Computed properties of IrPtAl2 (R-3m)

This crystal was derived from IrAl (Pm-3m) by making a 2 + 2 superlattice of Ir and Pt (111) planes.

VASP relaxed the cell in r2SCAN, with PBE PAW potentials (Al, Ir, Pt), a 450 eV cutoff, Gaussian smearing of 0.1 eV. That geometry also served for RPA@r2SCAN (VASP). A copy was also relaxed with PBEsol (VASP) and the machine-learned potential PET-MAD-S 1.6.

Computing times, on virtual CPUs of a shared Intel Xeon server
Method | k-points | One run
r2SCAN (VASP) | 11×11×11 | 4 min on 2 CPUs
PBEsol (VASP) | 11×11×11 | 2.5 min on 1 CPU
v2-sregTM (VASP) | 11×11×11 | 5.1 min on 1 CPU
RPA@r2SCAN (VASP) | n/a | 1.8 h on 16 CPUs
PET-MAD-S 1.6 | n/a | under 1 s on 1 CPU
One run is the wall time to compute the 8-atom cell from scratch, at fixed geometry with those k-points, plus any analysis of its bands, orbitals and charges, which differs between methods. The RPA's time for a cell covers about twenty starts of its program, on the primitive cell and several k-meshes, which count as one run.

A machine-learned potential finds that this structure, once disturbed, distorts and gains at least 31 meV per atom. The RPA's numerical error is about 5 meV per atom in a crystal with a clear gap and 15 in one without, or at times three times that, so it doesn't resolve smaller differences. The density of states is a broadened average over interpolated bands, and can be 20% or more from the value at the Fermi level itself.

data_IrPtAl2
_symmetry_space_group_name_H-M 'R-3m'
_symmetry_Int_Tables_number 166
_cell_length_a 4.279
_cell_length_b 4.279
_cell_length_c 21.135
_cell_angle_alpha 90
_cell_angle_beta 90
_cell_angle_gamma 120
loop_
_atom_site_label
_atom_site_fract_x
_atom_site_fract_y
_atom_site_fract_z
Al1 0 0 0
Al2 0 0 0.5
Al3 0 0 0.2489
Pt1 0 0 0.3796
Ir1 0 0 0.1258

At 0 K, PET-MAD-S 1.6 finds it unstable against strain.

Method | Formation energy (eV/atom) | Volume per atom (Å³) | Density of states within 0.4 eV of E_F (states/eV per atom)
r2SCAN | −0.982 | 13.97 | 0.44
PBEsol | −0.900 | 13.90 | 0.46
RPA@r2SCAN | −0.919 | n/a | n/a
PET-MAD-S 1.6 | −0.998 | 13.99 | n/a

It has no band gap in r2SCAN, and the states at the Fermi level are mainly Ir d and Pt d.